Relaxed structures: GeC

The crystal structure of GeC was changed from R3m to WC type, rocksalt or wurtzite. The composition was held, and the atoms and the lattice relaxed within each structure's symmetry.

GeC (R3m), relaxed in GAM (VASP):
{"group": "R3m", "cell": {"a": 3.246, "c": 71.785}, "sites": [["C", "3a", 0, 0, 0.028], ["C", "3a", 0, 0, 0.1019], ["C", "3a", 0, 0, 0.1762], ["C", "3a", 0, 0, 0.2504], ["C", "3a", 0, 0, 0.3244], ["C", "3a", 0, 0, 0.4724], ["C", "3a", 0, 0, 0.6209], ["C", "3a", 0, 0, 0.7317], ["C", "3a", 0, 0, 0.8801], ["Ge", "3a", 0, 0, 0.0003], ["Ge", "3a", 0, 0, 0.0742], ["Ge", "3a", 0, 0, 0.1484], ["Ge", "3a", 0, 0, 0.2227], ["Ge", "3a", 0, 0, 0.2967], ["Ge", "3a", 0, 0, 0.4445], ["Ge", "3a", 0, 0, 0.5931], ["Ge", "3a", 0, 0, 0.7039], ["Ge", "3a", 0, 0, 0.8522]]}

GeC (P-6m2), unstable to distortion according to a learned potential, relaxed in r2SCAN (VASP):
{"group": "P-6m2", "cell": {"a": 3.057, "c": 2.75}, "sites": [["C", "1d", "1/3", "2/3", 0.5], ["Ge", "1a", 0, 0, 0]]}

GeC (P-6m2), unstable to distortion according to a learned potential, relaxed in PBEsol (Quantum ESPRESSO):
{"group": "P-6m2", "cell": {"a": 3.032, "c": 2.756}, "sites": [["C", "1d", "1/3", "2/3", 0.5], ["Ge", "1a", 0, 0, 0]]}

GeC (P-6m2), unstable to distortion according to a learned potential, relaxed in GAM (VASP):
{"group": "P-6m2", "cell": {"a": 3.065, "c": 2.731}, "sites": [["C", "1d", "1/3", "2/3", 0.5], ["Ge", "1a", 0, 0, 0]]}

GeC (Fm-3m), relaxed in r2SCAN (VASP):
{"group": "Fm-3m", "cell": {"a": 4.348}, "sites": [["C", "4b", 0, 0, 0.5], ["Ge", "4a", 0, 0, 0]]}

GeC (Fm-3m), relaxed in GAM (VASP):
{"group": "Fm-3m", "cell": {"a": 4.345}, "sites": [["C", "4b", 0, 0, 0.5], ["Ge", "4a", 0, 0, 0]]}

GeC (P63mc), relaxed in r2SCAN (VASP):
{"group": "P6_3mc", "cell": {"a": 3.222, "c": 5.305}, "sites": [["C", "2b", "1/3", "2/3", 0.3753], ["Ge", "2b", "1/3", "2/3", 0.0007]]}

GeC (P63mc), relaxed in GAM (VASP):
{"group": "P6_3mc", "cell": {"a": 3.242, "c": 5.333}, "sites": [["C", "2b", "1/3", "2/3", 0.3757], ["Ge", "2b", "1/3", "2/3", 0.0003]]}
